Computed properties of MnCoFe4O8 (F-43m)

MnCoFe4O8 was modelled from CoFe2O4 (Fd-3m) by replacing 50% of the Co by Mn in an ordered pattern. Relaxed with PBE (Quantum ESPRESSO) in place of PBE (VASP), this cell has a mean distance from Co to its 4 nearest neighbours of 1.88 Å in place of 1.94 Å, so its geometry is uncertain.

Structure relaxed by PBE in the program VASP. Also run on that structure: local-orbital PBE+U (GPAW; U = 3.3 eV on Co 3d, U = 4.0 eV on Fe 3d, U = 3.9 eV on Mn 3d). Relaxed separately: the machine-learned potential SevenNet-0.

Computing times, on virtual CPUs of a shared server
Method | k-points | One run
PBE (VASP) | 7×7×7 | not given
PBE+U (GPAW) | 7×7×7 | 13 min on 2 CPUs
r2SCAN (VASP) | 7×7×7 | not given
SevenNet-0 | n/a | under 1 s on 1 CPU
One run is the wall time to compute the 14-atom cell from scratch, at fixed geometry with those k-points, plus any analysis of its bands, orbitals and charges, which differs between methods.

The formation energy's elemental references include antiferromagnetic fcc Mn. The spins were started parallel, and another order may lie lower.

data_MnCoFe4O8
_symmetry_space_group_name_H-M 'F-43m'
_symmetry_Int_Tables_number 216
_cell_length_a 8.196
_cell_length_b 8.196
_cell_length_c 8.196
_cell_angle_alpha 90
_cell_angle_beta 90
_cell_angle_gamma 90
loop_
_atom_site_label
_atom_site_fract_x
_atom_site_fract_y
_atom_site_fract_z
O1 0.1366 0.1366 0.6366
O2 0.1117 0.1117 0.1117
Fe1 0.1256 0.1256 0.8744
Mn1 0.25 0.25 0.25
Co1 0 0 0.5

At 0 K, SevenNet-0 finds no imaginary vibration at the zone centre.

Property | Method and value
Band gap (eV) | PBE gives 0.00, PBE+U gives 0.46
Formation energy (eV/atom) | PBE gives −1.191
Spin moment per atom (μB) | PBE gives 0.86, PBE+U gives 2.00
Volume per atom (Å³) | PBE gives 9.83, SevenNet-0 gives 11.42

It has no band gap in PBE.

The measured saturation moment per atom is 0.53 μB at 4 K (Szatmari et al., 2025; on samples of about this composition whose sites are disordered; it includes the orbital moment; on nanostructures), while PBE gives 0.86 μB. The measured lattice constant a is 8.3949 Å (Ansari et al., 2020; on samples of about this composition whose sites are disordered), while PBE gives 8.196 Å for the parent's cell size.